Relaxed structures: TaNi3Cu3Ga

Hydrostatic pressure was applied to TaNi3Cu3Ga. The atoms and the lattice relaxed at each pressure.

TaNi3Cu3Ga (Pmmm), at 4 GPa, relaxed in PBEsol (Quantum ESPRESSO):
{"group": "Pmmm", "cell": {"a": 3.658, "b": 3.824, "c": 6.732}, "sites": [["Cu", "1h", 0.5, 0.5, 0.5], ["Cu", "2r", 0, 0.5, 0.2416], ["Ga", "1a", 0, 0, 0], ["Ni", "1f", 0.5, 0.5, 0], ["Ni", "2s", 0.5, 0, 0.2448], ["Ta", "1c", 0, 0, 0.5]]}

TaNi3Cu3Ga (Pmmm), at 8 GPa, relaxed in PBEsol (Quantum ESPRESSO) (doubtful):
{"group": "Pmmm", "cell": {"a": 3.637, "b": 3.799, "c": 6.693}, "sites": [["Cu", "1h", 0.5, 0.5, 0.5], ["Cu", "2r", 0, 0.5, 0.2413], ["Ga", "1a", 0, 0, 0], ["Ni", "1f", 0.5, 0.5, 0], ["Ni", "2s", 0.5, 0, 0.2443], ["Ta", "1c", 0, 0, 0.5]]}

TaNi3Cu3Ga (Pmmm), at 12 GPa, relaxed in PBEsol (Quantum ESPRESSO):
{"group": "Pmmm", "cell": {"a": 3.622, "b": 3.777, "c": 6.65}, "sites": [["Cu", "1h", 0.5, 0.5, 0.5], ["Cu", "2r", 0, 0.5, 0.2409], ["Ga", "1a", 0, 0, 0], ["Ni", "1f", 0.5, 0.5, 0], ["Ni", "2s", 0.5, 0, 0.2437], ["Ta", "1c", 0, 0, 0.5]]}
